Zr2Ni2AlSb (I-42d)

Zr2Ni2AlSb was built from Zr2Ni2GaSb (I-42d) by replacing Ga by Al.

Method
HSE06: hybrid DFT (our DFT code), gave the structure
PET-OMat-S: machine-learned potential, relaxed for itself
PBEsol: plane-wave DFT (our DFT code), relaxed for itself
GAM: plane-wave DFT (VASP), relaxed for itself

Computing times, on virtual CPUs of a shared AMD EPYC server
Method | k-points | One run
HSE06 (our DFT code) | 4×4×4 | 2.9 min on 2 CPUs
PBEsol (our DFT code) | 6×6×6 | 90 s on 1 CPU
r2SCAN (our DFT code) | 6×6×6 | 2.1 min on 1 CPU
GAM (VASP) | 6×6×6 | not given
PET-OMat-S | n/a | 1.1 s on 1 CPU
PBEsol+DMFT (w2dynamics) | 6×6×6 | not given
One run is the wall time to compute the 12-atom cell from scratch, at fixed geometry with those k-points, plus any analysis of its bands, orbitals and charges, which differs between methods. Semilocal runs correct the energies, forces and stresses of HSE06 (our DFT code) for a coarse k-mesh, and a single run's time leaves them out. DMFT's k-points and times are for primitive cells, which can have fewer atoms, and one run covers its bands and all the iterations of its loop.

The properties listed below are for a state with no moment on Ni. Spin-orbit coupling is left out of the properties listed below, though the crystal holds Sb. GAM is a nonseparable gradient functional of the Minnesota family, made for molecules, including those with transition metals. GAM typically makes a semiconductor's gap 0.7 eV too narrow.

Structure
The crystal is tetragonal (I-42d). Its primitive cell in POSCAR format:
Zr2Ni2AlSb
1.0
-3.0008 3.0008 6.0056
3.0008 -3.0008 6.0056
3.0008 3.0008 -6.0056
Ni Al Zr Sb
4 2 4 2
Direct
0.6283 0.625 0.5033
0.375 0.8783 0.0033
0.1217 0.125 0.4967
0.875 0.3717 0.9967
0.75 0.25 0.5
0 0 0
0.994 0.494 0.5
0.506 0.006 0.5
0.756 0.756 0
0.244 0.244 0
0.25 0.75 0.5
0.5 0.5 0

Stability
At 0 K, HSE06 finds no imaginary vibration at the zone centre.

Properties
Property | HSE06 | PET-OMat-S | PBEsol | GAM
Band gap (eV) | 0.71 | n/a | 0.46 | 0.55
Formation energy (eV/atom) | −0.813 | −0.680 | −0.726 | −0.266
Volume per atom (Å³) | 18.03 | 18.39 | 17.83 | 18.40
Bulk modulus (GPa) | n/a | 122 | 135 | n/a
Harmonic-mean hole mass (m_e) | n/a | n/a | 0.63 | n/a
Shear modulus (GPa) | n/a | 72 | 80 | n/a
Debye temperature from elasticity (K) | n/a | 410 | 428 | n/a

In HSE06 the gap is nearly direct. Dynamical mean-field theory (PBEsol+DMFT in w2dynamics; U = 8.5 eV and J = 0.93 eV on Ni d; a static U of 2 eV on Sb p) describes the paramagnet at 600 K. Such results depend on U and J, and a gap is typically 0.6 eV off. The paramagnet is an insulator, whose states are 19% Ni d just below the gap and 28% just above. It has a gap of about 0.4 eV and no large unscreened d moment.